Relaxed structures: Fe2PdNi6

In Fe2PdNi6, every Ni atom was replaced by Mn, Co or Pt. Each began in the structure of Fe2PdNi6, and the atoms and the lattice relaxed within its symmetry.

Fe2PdNi6 (C2/m), spin-polarized, relaxed in r2SCAN:
{"group": "C2/m", "cell": {"a": 7.972, "b": 3.569, "c": 7.561, "beta": 108.06}, "sites": [["Fe", "4i", 0.1762, 0.5, 0.2313], ["Ni", "4i", 0.0017, 0, 0.3409], ["Ni", "4i", 0.1643, 0.5, 0.8791], ["Ni", "4i", 0.1648, 0.5, 0.5514], ["Pd", "2a", 0, 0, 0]]}

Fe2PdCo6 (C2/m), spin-polarized, relaxed in r2SCAN:
{"group": "C2/m", "cell": {"a": 8.088, "b": 3.602, "c": 7.607, "beta": 109.62}, "sites": [["Co", "4i", 0.0091, 0, 0.3439], ["Co", "4i", 0.16, 0.5, 0.5543], ["Co", "4i", 0.1632, 0.5, 0.88], ["Fe", "4i", 0.1778, 0.5, 0.2359], ["Pd", "2a", 0, 0, 0]]}

Fe2PdPt6 (C2/m), spin-polarized, relaxed in r2SCAN:
{"group": "C2/m", "cell": {"a": 8.675, "b": 3.904, "c": 8.239, "beta": 108.34}, "sites": [["Fe", "4i", 0.1691, 0.5, 0.2212], ["Pd", "2a", 0, 0, 0], ["Pt", "4i", 0.0037, 0, 0.6719], ["Pt", "4i", 0.1669, 0.5, 0.8912], ["Pt", "4i", 0.1695, 0.5, 0.5539]]}

Fe2PdMn6 (C2/m), held on the lattice of Fe2PdNi6, spin-polarized, relaxed in PBEsol (doubtful):
{"group": "C2/m", "cell": {"a": 7.923, "b": 3.535, "c": 7.52, "beta": 108.32}, "sites": [["Fe", "4i", 0.1726, 0.5, 0.2371], ["Mn", "4i", 0.0037, 0, 0.3427], ["Mn", "4i", 0.1564, 0.5, 0.867], ["Mn", "4i", 0.1697, 0.5, 0.551], ["Pd", "2a", 0, 0, 0]]}

Fe2PdMn6 (C2/m), held on the lattice of Fe2PdNi6, spin-polarized, relaxed in r2SCAN (doubtful):
{"group": "C2/m", "cell": {"a": 7.972, "b": 3.569, "c": 7.561, "beta": 108.06}, "sites": [["Fe", "4i", 0.1789, 0.5, 0.2341], ["Mn", "4i", 0.0151, 0, 0.342], ["Mn", "4i", 0.1628, 0.5, 0.8831], ["Mn", "4i", 0.1642, 0.5, 0.5581], ["Pd", "2a", 0, 0, 0]]}
